Relaxed structures: Zr2PtCu

In Zr2PtCu, every Zr atom was replaced by Ti, Nb, Hf or Ta. Each began in the structure of Zr2PtCu, and the atoms and the lattice relaxed within its symmetry.

Zr2PtCu (P4/mmm), unstable to distortion according to a learned potential, relaxed in PBE:
{"group": "P4/mmm", "cell": {"a": 3.353, "c": 6.471}, "sites": [["Cu", "1a", 0, 0, 0], ["Pt", "1b", 0, 0, 0.5], ["Zr", "2h", 0.5, 0.5, 0.2452]]}

Ti2PtCu (P4/mmm), unstable to distortion according to a learned potential, relaxed in PBE:
{"group": "P4/mmm", "cell": {"a": 3.212, "c": 5.924}, "sites": [["Cu", "1a", 0, 0, 0], ["Pt", "1b", 0, 0, 0.5], ["Ti", "2h", 0.5, 0.5, 0.2426]]}

Nb2PtCu (P4/mmm), held on the lattice of Zr2PtCu, relaxed in PBE:
{"group": "P4/mmm", "cell": {"a": 3.353, "c": 6.47}, "sites": [["Cu", "1a", 0, 0, 0], ["Nb", "2h", 0.5, 0.5, 0.2376], ["Pt", "1b", 0, 0, 0.5]]}
